Relaxed structures: WMo2Cr

Biaxial strain was applied to WMo2Cr in the (001) plane. Positive strain is tensile. The atoms and the rest of the lattice relaxed, so that the only stress is the imposed one.

WMo2Cr (F-43m), relaxed in r2SCAN (our DFT code):
{"group": "F-43m", "cell": {"a": 6.171}, "sites": [["Cr", "4d", 0.25, 0.25, 0.75], ["Mo", "4b", 0, 0, 0.5], ["Mo", "4c", 0.25, 0.25, 0.25], ["W", "4a", 0, 0, 0]]}

WMo2Cr (F-43m), relaxed in PBEsol (VASP):
{"group": "F-43m", "cell": {"a": 6.136}, "sites": [["Cr", "4c", 0.25, 0.25, 0.25], ["Mo", "4b", 0, 0, 0.5], ["Mo", "4d", 0.25, 0.25, 0.75], ["W", "4a", 0, 0, 0]]}

WMo2Cr (F-43m), relaxed in BEEF-vdW (VASP):
{"group": "F-43m", "cell": {"a": 6.207}, "sites": [["Cr", "4d", 0.25, 0.25, 0.75], ["Mo", "4b", 0, 0, 0.5], ["Mo", "4c", 0.25, 0.25, 0.25], ["W", "4a", 0, 0, 0]]}

WMo2Cr (F-43m), relaxed in LDA (our DFT code):
{"group": "F-43m", "cell": {"a": 6.094}, "sites": [["Cr", "4d", 0.25, 0.25, 0.75], ["Mo", "4b", 0, 0, 0.5], ["Mo", "4c", 0.25, 0.25, 0.25], ["W", "4a", 0, 0, 0]]}

WMo2Cr (F-43m), relaxed in LAK (VASP):
{"group": "F-43m", "cell": {"a": 6.241}, "sites": [["Cr", "4d", 0.25, 0.25, 0.75], ["Mo", "4b", 0, 0, 0.5], ["Mo", "4c", 0.25, 0.25, 0.25], ["W", "4a", 0, 0, 0]]}

WMo2Cr (F-43m), relaxed in HSE06 (our DFT code):
{"group": "F-43m", "cell": {"a": 6.145}, "sites": [["Cr", "4d", 0.25, 0.25, 0.75], ["Mo", "4b", 0, 0, 0.5], ["Mo", "4c", 0.25, 0.25, 0.25], ["W", "4a", 0, 0, 0]]}

WMo2Cr (F-43m), -0.75% biaxial strain in the (001) plane, relaxed in r2SCAN (our DFT code):
{"group": "I-4m2", "cell": {"a": 4.331, "c": 6.201}, "sites": [["Cr", "2c", 0, 0.5, 0.25], ["Mo", "2b", 0, 0, 0.5], ["Mo", "2d", 0, 0.5, 0.75], ["W", "2a", 0, 0, 0]]}

WMo2Cr (F-43m), -0.75% biaxial strain in the (001) plane, relaxed in PBEsol (VASP):
{"group": "I-4m2", "cell": {"a": 4.306, "c": 6.169}, "sites": [["Cr", "2c", 0, 0.5, 0.25], ["Mo", "2b", 0, 0, 0.5], ["Mo", "2d", 0, 0.5, 0.75], ["W", "2a", 0, 0, 0]]}

WMo2Cr (F-43m), -0.75% biaxial strain in the (001) plane, relaxed in BEEF-vdW (VASP):
{"group": "I-4m2", "cell": {"a": 4.356, "c": 6.237}, "sites": [["Cr", "2c", 0, 0.5, 0.25], ["Mo", "2b", 0, 0, 0.5], ["Mo", "2d", 0, 0.5, 0.75], ["W", "2a", 0, 0, 0]]}

WMo2Cr (F-43m), -0.75% biaxial strain in the (001) plane, relaxed in LDA (our DFT code):
{"group": "I-4m2", "cell": {"a": 4.276, "c": 6.124}, "sites": [["Cr", "2c", 0, 0.5, 0.25], ["Mo", "2b", 0, 0, 0.5], ["Mo", "2d", 0, 0.5, 0.75], ["W", "2a", 0, 0, 0]]}

WMo2Cr (F-43m), -0.75% biaxial strain in the (001) plane, relaxed in LAK (VASP):
{"group": "I-4m2", "cell": {"a": 4.38, "c": 6.269}, "sites": [["Cr", "2c", 0, 0.5, 0.25], ["Mo", "2b", 0, 0, 0.5], ["Mo", "2d", 0, 0.5, 0.75], ["W", "2a", 0, 0, 0]]}

WMo2Cr (F-43m), -0.75% biaxial strain in the (001) plane, relaxed in HSE06 (our DFT code):
{"group": "I-4m2", "cell": {"a": 4.313, "c": 6.18}, "sites": [["Cr", "2c", 0, 0.5, 0.25], ["Mo", "2b", 0, 0, 0.5], ["Mo", "2d", 0, 0.5, 0.75], ["W", "2a", 0, 0, 0]]}

WMo2Cr (F-43m), -1.5% biaxial strain in the (001) plane, relaxed in r2SCAN (our DFT code):
{"group": "I-4m2", "cell": {"a": 4.298, "c": 6.229}, "sites": [["Cr", "2c", 0, 0.5, 0.25], ["Mo", "2b", 0, 0, 0.5], ["Mo", "2d", 0, 0.5, 0.75], ["W", "2a", 0, 0, 0]]}

WMo2Cr (F-43m), -1.5% biaxial strain in the (001) plane, relaxed in PBEsol (VASP):
{"group": "I-4m2", "cell": {"a": 4.274, "c": 6.203}, "sites": [["Cr", "2c", 0, 0.5, 0.25], ["Mo", "2b", 0, 0, 0.5], ["Mo", "2d", 0, 0.5, 0.75], ["W", "2a", 0, 0, 0]]}

WMo2Cr (F-43m), -1.5% biaxial strain in the (001) plane, relaxed in BEEF-vdW (VASP):
{"group": "I-4m2", "cell": {"a": 4.323, "c": 6.27}, "sites": [["Cr", "2c", 0, 0.5, 0.25], ["Mo", "2b", 0, 0, 0.5], ["Mo", "2d", 0, 0.5, 0.75], ["W", "2a", 0, 0, 0]]}

WMo2Cr (F-43m), -1.5% biaxial strain in the (001) plane, relaxed in LDA (our DFT code):
{"group": "I-4m2", "cell": {"a": 4.244, "c": 6.156}, "sites": [["Cr", "2c", 0, 0.5, 0.25], ["Mo", "2b", 0, 0, 0.5], ["Mo", "2d", 0, 0.5, 0.75], ["W", "2a", 0, 0, 0]]}

WMo2Cr (F-43m), -1.5% biaxial strain in the (001) plane, relaxed in LAK (VASP):
{"group": "I-4m2", "cell": {"a": 4.347, "c": 6.302}, "sites": [["Cr", "2c", 0, 0.5, 0.25], ["Mo", "2b", 0, 0, 0.5], ["Mo", "2d", 0, 0.5, 0.75], ["W", "2a", 0, 0, 0]]}

WMo2Cr (F-43m), -1.5% biaxial strain in the (001) plane, relaxed in HSE06 (our DFT code):
{"group": "I-4m2", "cell": {"a": 4.28, "c": 6.207}, "sites": [["Cr", "2c", 0, 0.5, 0.25], ["Mo", "2b", 0, 0, 0.5], ["Mo", "2d", 0, 0.5, 0.75], ["W", "2a", 0, 0, 0]]}

WMo2Cr (F-43m), -2.25% biaxial strain in the (001) plane, relaxed in r2SCAN (our DFT code):
{"group": "I-4m2", "cell": {"a": 4.265, "c": 6.263}, "sites": [["Cr", "2c", 0, 0.5, 0.25], ["Mo", "2b", 0, 0, 0.5], ["Mo", "2d", 0, 0.5, 0.75], ["W", "2a", 0, 0, 0]]}

WMo2Cr (F-43m), -2.25% biaxial strain in the (001) plane, relaxed in PBEsol (VASP):
{"group": "I-4m2", "cell": {"a": 4.241, "c": 6.239}, "sites": [["Cr", "2c", 0, 0.5, 0.25], ["Mo", "2b", 0, 0, 0.5], ["Mo", "2d", 0, 0.5, 0.75], ["W", "2a", 0, 0, 0]]}

WMo2Cr (F-43m), -2.25% biaxial strain in the (001) plane, relaxed in BEEF-vdW (VASP):
{"group": "I-4m2", "cell": {"a": 4.29, "c": 6.31}, "sites": [["Cr", "2c", 0, 0.5, 0.25], ["Mo", "2b", 0, 0, 0.5], ["Mo", "2d", 0, 0.5, 0.75], ["W", "2a", 0, 0, 0]]}

WMo2Cr (F-43m), -2.25% biaxial strain in the (001) plane, relaxed in LDA (our DFT code):
{"group": "I-4m2", "cell": {"a": 4.212, "c": 6.195}, "sites": [["Cr", "2c", 0, 0.5, 0.25], ["Mo", "2b", 0, 0, 0.5], ["Mo", "2d", 0, 0.5, 0.75], ["W", "2a", 0, 0, 0]]}

WMo2Cr (F-43m), -2.25% biaxial strain in the (001) plane, relaxed in LAK (VASP):
{"group": "I-4m2", "cell": {"a": 4.314, "c": 6.337}, "sites": [["Cr", "2c", 0, 0.5, 0.25], ["Mo", "2b", 0, 0, 0.5], ["Mo", "2d", 0, 0.5, 0.75], ["W", "2a", 0, 0, 0]]}

WMo2Cr (F-43m), -2.25% biaxial strain in the (001) plane, relaxed in HSE06 (our DFT code):
{"group": "I-4m2", "cell": {"a": 4.248, "c": 6.24}, "sites": [["Cr", "2c", 0, 0.5, 0.25], ["Mo", "2b", 0, 0, 0.5], ["Mo", "2d", 0, 0.5, 0.75], ["W", "2a", 0, 0, 0]]}

WMo2Cr (F-43m), -2.25% biaxial strain in the (001) plane, other dimensions held, relaxed in r2SCAN (our DFT code):
{"group": "I-4m2", "cell": {"a": 4.265, "c": 6.171}, "sites": [["Cr", "2c", 0, 0.5, 0.25], ["Mo", "2b", 0, 0, 0.5], ["Mo", "2d", 0, 0.5, 0.75], ["W", "2a", 0, 0, 0]]}

WMo2Cr (F-43m), -2.25% biaxial strain in the (001) plane, other dimensions held, relaxed in PBEsol (VASP):
{"group": "I-4m2", "cell": {"a": 4.241, "c": 6.136}, "sites": [["Cr", "2c", 0, 0.5, 0.25], ["Mo", "2b", 0, 0, 0.5], ["Mo", "2d", 0, 0.5, 0.75], ["W", "2a", 0, 0, 0]]}

WMo2Cr (F-43m), -2.25% biaxial strain in the (001) plane, other dimensions held, relaxed in BEEF-vdW (VASP):
{"group": "I-4m2", "cell": {"a": 4.29, "c": 6.207}, "sites": [["Cr", "2c", 0, 0.5, 0.25], ["Mo", "2b", 0, 0, 0.5], ["Mo", "2d", 0, 0.5, 0.75], ["W", "2a", 0, 0, 0]]}

WMo2Cr (F-43m), -2.25% biaxial strain in the (001) plane, other dimensions held, relaxed in LDA (our DFT code):
{"group": "I-4m2", "cell": {"a": 4.212, "c": 6.094}, "sites": [["Cr", "2c", 0, 0.5, 0.25], ["Mo", "2b", 0, 0, 0.5], ["Mo", "2d", 0, 0.5, 0.75], ["W", "2a", 0, 0, 0]]}

WMo2Cr (F-43m), -2.25% biaxial strain in the (001) plane, other dimensions held, relaxed in LAK (VASP):
{"group": "I-4m2", "cell": {"a": 4.314, "c": 6.241}, "sites": [["Cr", "2c", 0, 0.5, 0.25], ["Mo", "2b", 0, 0, 0.5], ["Mo", "2d", 0, 0.5, 0.75], ["W", "2a", 0, 0, 0]]}

WMo2Cr (F-43m), -2.25% biaxial strain in the (001) plane, other dimensions held, relaxed in HSE06 (our DFT code):
{"group": "I-4m2", "cell": {"a": 4.248, "c": 6.145}, "sites": [["Cr", "2c", 0, 0.5, 0.25], ["Mo", "2b", 0, 0, 0.5], ["Mo", "2d", 0, 0.5, 0.75], ["W", "2a", 0, 0, 0]]}
